Relaxed structures: LaZn2GaGe

Films of LaZn2GaGe with (010) faces were cut to different thicknesses. Each has the bulk's composition, and bare surfaces. Indices refer to the conventional cell of the ordered crystal (Imm2). On the tetragonal axes of the simpler crystal in which Zn and Ga aren't told apart, (010) is of the type {100}. The in-plane lattice was held at the bulk's, and all atoms relaxed.

LaZn2GaGe (Imm2), relaxed in r2SCAN+SOC:
{"group": "Imm2", "cell": {"a": 4.312, "b": 4.347, "c": 10.457}, "sites": [["Ga", "2b", 0, 0.5, 0.2507], ["Ge", "2a", 0, 0, 0.3945], ["La", "2a", 0, 0, 0.9999], ["Zn", "2a", 0, 0, 0.6293], ["Zn", "2b", 0, 0.5, 0.7494]]}

The (010) surface of LaZn2GaGe (Imm2), 4.3 Å film, relaxed in r2SCAN:
10
Lattice="10.4593 0 0 0 4.3146 0 0 0 15.1482" pbc="T T F"
Ga 7.667 0 6.223
Zn 2.663 0 6.415
Zn 9.08 2.157 6.401
Ge 1.332 2.157 6.566
La 5.157 2.157 6.716
La 10.387 0 8.432
Ge 6.562 0 8.582
Zn 3.851 0 8.747
Zn 7.893 2.157 8.733
Ga 2.437 2.157 8.925

The (010) surface of LaZn2GaGe (Imm2), 4.3 Å film, relaxed in PBEsol:
10
Lattice="10.3887 0 0 0 4.2687 0 0 0 15.1482" pbc="T T F"
Ga 7.583 0 6.24
Zn 2.663 0 6.423
Zn 9.016 2.134 6.41
Ge 1.323 2.134 6.528
La 5.14 2.134 6.756
La 10.334 0 8.392
Ge 6.517 0 8.62
Zn 3.821 0 8.738
Zn 7.857 2.134 8.725
Ga 2.389 2.134 8.908

The (010) surface of LaZn2GaGe (Imm2), 4.3 Å film, relaxed in r2SCAN+SOC:
10
Lattice="10.4571 0 0 0 4.3126 0 0 0 15.1482" pbc="T T F"
Ga 7.664 0 6.223
Zn 2.661 0 6.415
Zn 9.079 2.156 6.401
Ge 1.332 2.156 6.564
La 5.158 2.156 6.714
La 10.386 0 8.435
Ge 6.56 0 8.584
Zn 3.851 0 8.747
Zn 7.889 2.156 8.733
Ga 2.436 2.156 8.925

The (010) surface of LaZn2GaGe (Imm2), 6.4 Å film, relaxed in r2SCAN:
15
Lattice="10.4593 0 0 0 4.3146 0 0 0 17.2963" pbc="T T F"
Ga 7.651 0 6.199
Zn 2.548 0 6.447
Ge 1.255 2.157 6.386
La 5.239 2.157 6.548
Zn 9.131 2.157 6.457
Zn 3.937 0 8.648
Ge 6.461 0 8.648
La 10.43 0 8.648
Ga 2.523 2.157 8.648
Zn 7.931 2.157 8.648
La 5.239 2.157 10.749
Zn 2.548 0 10.849
Zn 9.131 2.157 10.84
Ge 1.255 2.157 10.911
Ga 7.651 0 11.098

The (010) surface of LaZn2GaGe (Imm2), 6.4 Å film, relaxed in PBEsol:
15
Lattice="10.3887 0 0 0 4.2687 0 0 0 17.2963" pbc="T T F"
Ga 7.592 0 6.221
Ge 1.241 2.134 6.384
Zn 2.547 0 6.473
Zn 9.075 2.134 6.482
La 5.201 2.134 6.583
Zn 3.906 0 8.648
Ge 6.405 0 8.648
La 10.379 0 8.648
Ga 2.499 2.134 8.648
Zn 7.868 2.134 8.648
La 5.201 2.134 10.713
Zn 2.547 0 10.824
Zn 9.075 2.134 10.814
Ge 1.241 2.134 10.913
Ga 7.592 0 11.075

The (010) surface of LaZn2GaGe (Imm2), 6.4 Å film, relaxed in r2SCAN+SOC:
15
Lattice="10.4571 0 0 0 4.3126 0 0 0 17.2963" pbc="T T F"
Ga 7.65 0 6.201
Zn 2.553 0 6.444
Ge 1.255 2.156 6.387
La 5.235 2.156 6.545
Zn 9.129 2.156 6.458
Zn 3.934 0 8.648
Ge 6.458 0 8.648
La 10.429 0 8.648
Ga 2.521 2.156 8.648
Zn 7.925 2.156 8.648
La 5.235 2.156 10.751
Zn 9.129 2.156 10.838
Zn 2.553 0 10.852
Ge 1.255 2.156 10.909
Ga 7.65 0 11.095

The (010) surface of LaZn2GaGe (Imm2), 8.6 Å film, relaxed in r2SCAN+SOC:
20
Lattice="10.4571 0 0 0 4.3126 0 0 0 19.4445" pbc="T T F"
Ga 7.7 0 6.293
Zn 2.6 0 6.398
Ge 1.26 2.156 6.421
Zn 9.139 2.156 6.492
La 5.185 2.156 6.552
Zn 3.897 0 8.637
Ge 6.381 0 8.609
La 10.442 0 8.586
Ga 2.571 2.156 8.633
Zn 7.843 2.156 8.637
Zn 2.614 0 10.807
Ga 7.8 0 10.812
Ge 1.153 2.156 10.835
Zn 9.125 2.156 10.807
La 5.213 2.156 10.859
La 10.414 0 12.893
Zn 3.91 0 12.953
Ge 6.488 0 13.023
Zn 7.828 2.156 13.047
Ga 2.471 2.156 13.152
